Relaxed structures: HfNb2IrO8

Films of HfNb2IrO8 were cut with (010) or (100) faces. Each has the bulk's composition, and bare surfaces. Indices refer to the conventional cell of the ordered crystal (Cmmm). The in-plane lattice was held at the bulk's, and all atoms relaxed.

HfNb2IrO8 (Cmmm), relaxed in PBEsol:
{"group": "Cmmm", "cell": {"a": 6.799, "b": 6.811, "c": 6.027}, "sites": [["Hf", "2d", 0, 0, 0.5], ["Ir", "2a", 0, 0, 0], ["Nb", "4l", 0, 0.5, 0.2388], ["O", "4i", 0, 0.2965, 0], ["O", "4j", 0, 0.3066, 0.5], ["O", "8o", 0.2072, 0, 0.2449]]}

The (010) surface of HfNb2IrO8 (Cmmm), 10.2 Å film, relaxed in r2SCAN:
36
Lattice="6.097 0 0 0 6.787 0 0 0 22.583" pbc="T T F"
O 0 0 6.633
O 3.049 0 6.647
O 1.55 2.015 7.712
O 4.547 2.015 7.712
O 1.55 4.772 7.712
O 4.547 4.772 7.712
Nb 1.512 0 7.78
Nb 4.585 0 7.78
Ir 0 3.393 7.765
Hf 3.049 3.393 8.061
O 0 0 9.219
O 3.049 0 9.204
O 0 3.393 9.882
O 3.049 3.393 9.988
Ir 0 0 11.292
Hf 3.049 0 11.292
O 1.508 1.405 11.292
O 4.589 1.405 11.292
Nb 1.374 3.393 11.292
Nb 4.723 3.393 11.292
O 1.508 5.382 11.292
O 4.589 5.382 11.292
O 3.049 3.393 12.595
O 0 3.393 12.702
O 0 0 13.364
O 3.049 0 13.379
Hf 3.049 3.393 14.522
Nb 1.512 0 14.803
Nb 4.585 0 14.803
Ir 0 3.393 14.818
O 1.55 2.015 14.871
O 4.547 2.015 14.871
O 1.55 4.772 14.871
O 4.547 4.772 14.871
O 0 0 15.95
O 3.049 0 15.936

The (010) surface of HfNb2IrO8 (Cmmm), 10.2 Å film, relaxed in PBEsol:
36
Lattice="6.0275 0 0 0 6.7991 0 0 0 22.583" pbc="T T F"
O 0 0 6.631
O 3.014 0 6.643
O 1.517 2.016 7.714
O 4.51 2.016 7.714
O 1.517 4.783 7.714
O 4.51 4.783 7.714
Nb 1.496 0 7.789
Nb 4.532 0 7.789
Ir 0 3.4 7.784
Hf 3.014 3.4 8.055
O 0 0 9.238
O 3.014 0 9.21
O 0 3.4 9.885
O 3.014 3.4 9.984
Ir 0 0 11.292
Hf 3.014 0 11.292
O 1.478 1.411 11.292
O 4.55 1.411 11.292
Nb 1.369 3.4 11.292
Nb 4.659 3.4 11.292
O 1.478 5.388 11.292
O 4.55 5.388 11.292
O 3.014 3.4 12.599
O 0 3.4 12.698
O 0 0 13.345
O 3.014 0 13.373
Hf 3.014 3.4 14.528
Nb 1.496 0 14.794
Nb 4.532 0 14.794
Ir 0 3.4 14.799
O 1.517 2.016 14.869
O 4.51 2.016 14.869
O 1.517 4.783 14.869
O 4.51 4.783 14.869
O 3.014 0 15.941
O 0 0 15.952

The (100) surface of HfNb2IrO8 (Cmmm), 10.2 Å film, relaxed in r2SCAN:
36
Lattice="6.097 0 0 0 6.8184 0 0 0 22.6169" pbc="T T F"
O 1.448 3.409 6.578
O 4.649 3.409 6.578
O 3.049 1.243 7.682
Hf 3.049 3.409 7.658
O 3.049 5.575 7.682
O 0 1.358 7.804
O 0 5.461 7.804
Ir 0 3.409 7.892
Nb 1.481 0 8.038
Nb 4.616 0 8.038
O 1.557 3.409 9.33
O 4.54 3.409 9.33
O 1.506 0 9.903
O 4.591 0 9.903
Ir 0 0 11.308
Hf 3.049 0 11.308
O 0 2.047 11.308
O 3.049 2.035 11.308
Nb 1.476 3.409 11.308
Nb 4.621 3.409 11.308
O 0 4.771 11.308
O 3.049 4.783 11.308
O 1.506 0 12.714
O 4.591 0 12.714
O 1.557 3.409 13.287
O 4.54 3.409 13.287
Nb 1.481 0 14.579
Nb 4.616 0 14.579
Ir 0 3.409 14.724
O 0 1.358 14.812
O 0 5.461 14.812
O 3.049 1.243 14.935
O 3.049 5.575 14.935
Hf 3.049 3.409 14.959
O 1.448 3.409 16.039
O 4.649 3.409 16.039

The (100) surface of HfNb2IrO8 (Cmmm), 10.2 Å film, relaxed in PBEsol:
36
Lattice="6.0275 0 0 0 6.8107 0 0 0 22.6169" pbc="T T F"
O 1.422 3.405 6.567
O 4.606 3.405 6.567
O 3.014 1.246 7.661
Hf 3.014 3.405 7.664
O 3.014 5.564 7.661
O 0 1.376 7.816
O 0 5.435 7.816
Ir 0 3.405 7.891
Nb 1.462 0 8.036
Nb 4.565 0 8.036
O 1.521 3.405 9.319
O 4.507 3.405 9.319
O 1.477 0 9.9
O 4.55 0 9.9
Ir 0 0 11.308
Hf 3.014 0 11.308
O 0 2.028 11.308
O 3.014 2.036 11.308
Nb 1.45 3.405 11.308
Nb 4.577 3.405 11.308
O 0 4.783 11.308
O 3.014 4.774 11.308
O 1.477 0 12.717
O 4.55 0 12.717
O 1.521 3.405 13.298
O 4.507 3.405 13.298
Nb 1.462 0 14.581
Nb 4.565 0 14.581
Ir 0 3.405 14.726
O 0 1.376 14.801
O 0 5.435 14.801
O 3.014 1.246 14.956
Hf 3.014 3.405 14.953
O 3.014 5.564 14.956
O 1.422 3.405 16.05
O 4.606 3.405 16.05
